Relaxed structures: RhNiAuIn

In RhNiAuIn, one Au atom in 8 was replaced by Ga or Cd. All runs used one cell of 32 atoms, in which the atoms and the lattice relaxed.

RhNiAuIn (F-43m), relaxed in r2SCAN:
{"group": "F-43m", "cell": {"a": 6.259}, "sites": [["Au", "4d", 0.25, 0.25, 0.75], ["In", "4c", 0.25, 0.25, 0.25], ["Ni", "4a", 0, 0, 0], ["Rh", "4b", 0, 0, 0.5]]}

RhNiAuIn (F-43m), relaxed in PBEsol:
{"group": "F-43m", "cell": {"a": 6.225}, "sites": [["Au", "4d", 0.25, 0.25, 0.75], ["In", "4c", 0.25, 0.25, 0.25], ["Ni", "4a", 0, 0, 0], ["Rh", "4b", 0, 0, 0.5]]}

RhNiAuIn (F-43m), relaxed in r2SCAN+rVV10:
{"group": "F-43m", "cell": {"a": 6.232}, "sites": [["Au", "4d", 0.25, 0.25, 0.75], ["In", "4c", 0.25, 0.25, 0.25], ["Ni", "4a", 0, 0, 0], ["Rh", "4b", 0, 0, 0.5]]}

RhNiAuIn (F-43m), relaxed in HSE06:
{"group": "F-43m", "cell": {"a": 6.256}, "sites": [["Au", "4d", 0.25, 0.25, 0.75], ["In", "4c", 0.25, 0.25, 0.25], ["Ni", "4a", 0, 0, 0], ["Rh", "4b", 0, 0, 0.5]]}

Ga substituting for Au in RhNiAuIn (F-43m), 1 in 8, relaxed in r2SCAN:
{"group": "F-43m", "cell": {"a": 12.489}, "sites": [["Au", "4c", 0.25, 0.25, 0.25], ["Au", "24f", 0, 0, 0.2458], ["Ga", "4d", 0.25, 0.25, 0.75], ["In", "4a", 0, 0, 0], ["In", "4b", 0, 0, 0.5], ["In", "24g", 0.0048, 0.25, 0.25], ["Ni", "16e", 0.1243, 0.1243, 0.1243], ["Ni", "16e", 0.1288, 0.1288, 0.6288], ["Rh", "16e", 0.123, 0.123, 0.377], ["Rh", "16e", 0.1345, 0.1345, 0.8655]]}

Ga substituting for Au in RhNiAuIn (F-43m), 1 in 8, relaxed in PBEsol:
{"group": "F-43m", "cell": {"a": 12.422}, "sites": [["Au", "4c", 0.25, 0.25, 0.25], ["Au", "24f", 0, 0, 0.2464], ["Ga", "4d", 0.25, 0.25, 0.75], ["In", "4a", 0, 0, 0], ["In", "4b", 0, 0, 0.5], ["In", "24g", 0.0046, 0.25, 0.25], ["Ni", "16e", 0.1243, 0.1243, 0.1243], ["Ni", "16e", 0.1287, 0.1287, 0.6287], ["Rh", "16e", 0.1232, 0.1232, 0.3768], ["Rh", "16e", 0.1337, 0.1337, 0.8663]]}

Ga substituting for Au in RhNiAuIn (F-43m), 1 in 8, relaxed in r2SCAN+rVV10:
{"group": "F-43m", "cell": {"a": 12.435}, "sites": [["Au", "4c", 0.25, 0.25, 0.25], ["Au", "24f", 0, 0, 0.2459], ["Ga", "4d", 0.25, 0.25, 0.75], ["In", "4a", 0, 0, 0], ["In", "4b", 0, 0, 0.5], ["In", "24g", 0.0048, 0.25, 0.25], ["Ni", "16e", 0.1243, 0.1243, 0.1243], ["Ni", "16e", 0.1287, 0.1287, 0.6287], ["Rh", "16e", 0.123, 0.123, 0.377], ["Rh", "16e", 0.1342, 0.1342, 0.8658]]}

Ga substituting for Au in RhNiAuIn (F-43m), 1 in 8, relaxed in HSE06:
{"group": "F-43m", "cell": {"a": 12.482}, "sites": [["Au", "4c", 0.25, 0.25, 0.25], ["Au", "24f", 0, 0, 0.2461], ["Ga", "4d", 0.25, 0.25, 0.75], ["In", "4a", 0, 0, 0], ["In", "4b", 0, 0, 0.5], ["In", "24g", 0.0051, 0.25, 0.25], ["Ni", "16e", 0.1241, 0.1241, 0.1241], ["Ni", "16e", 0.1294, 0.1294, 0.6294], ["Rh", "16e", 0.1231, 0.1231, 0.3769], ["Rh", "16e", 0.1346, 0.1346, 0.8654]]}

Cd substituting for Au in RhNiAuIn (F-43m), 1 in 8, relaxed in r2SCAN:
{"group": "F-43m", "cell": {"a": 12.529}, "sites": [["Au", "4c", 0.25, 0.25, 0.25], ["Au", "24f", 0, 0, 0.2493], ["Cd", "4d", 0.25, 0.25, 0.75], ["In", "4a", 0, 0, 0], ["In", "4b", 0, 0, 0.5], ["In", "24g", 0.0016, 0.25, 0.25], ["Ni", "16e", 0.1243, 0.1243, 0.6243], ["Ni", "16e", 0.1247, 0.1247, 0.1247], ["Rh", "16e", 0.1244, 0.1244, 0.3756], ["Rh", "16e", 0.126, 0.126, 0.874]]}

Cd substituting for Au in RhNiAuIn (F-43m), 1 in 8, relaxed in PBEsol:
{"group": "F-43m", "cell": {"a": 12.461}, "sites": [["Au", "4c", 0.25, 0.25, 0.25], ["Au", "24f", 0, 0, 0.2494], ["Cd", "4d", 0.25, 0.25, 0.75], ["In", "4a", 0, 0, 0], ["In", "4b", 0, 0, 0.5], ["In", "24g", 0.0015, 0.25, 0.25], ["Ni", "16e", 0.1242, 0.1242, 0.6242], ["Ni", "16e", 0.1247, 0.1247, 0.1247], ["Rh", "16e", 0.1245, 0.1245, 0.3755], ["Rh", "16e", 0.1257, 0.1257, 0.8743]]}

Cd substituting for Au in RhNiAuIn (F-43m), 1 in 8, relaxed in r2SCAN+rVV10:
{"group": "F-43m", "cell": {"a": 12.474}, "sites": [["Au", "4c", 0.25, 0.25, 0.25], ["Au", "24f", 0, 0, 0.2493], ["Cd", "4d", 0.25, 0.25, 0.75], ["In", "4a", 0, 0, 0], ["In", "4b", 0, 0, 0.5], ["In", "24g", 0.0016, 0.25, 0.25], ["Ni", "16e", 0.1243, 0.1243, 0.6243], ["Ni", "16e", 0.1247, 0.1247, 0.1247], ["Rh", "16e", 0.1244, 0.1244, 0.3756], ["Rh", "16e", 0.126, 0.126, 0.874]]}

Cd substituting for Au in RhNiAuIn (F-43m), 1 in 8, relaxed in HSE06:
{"group": "F-43m", "cell": {"a": 12.522}, "sites": [["Au", "4c", 0.25, 0.25, 0.25], ["Au", "24f", 0, 0, 0.2493], ["Cd", "4d", 0.25, 0.25, 0.75], ["In", "4a", 0, 0, 0], ["In", "4b", 0, 0, 0.5], ["In", "24g", 0.002, 0.25, 0.25], ["Ni", "16e", 0.1246, 0.1246, 0.1246], ["Ni", "16e", 0.1248, 0.1248, 0.6248], ["Rh", "16e", 0.1243, 0.1243, 0.3757], ["Rh", "16e", 0.1262, 0.1262, 0.8738]]}
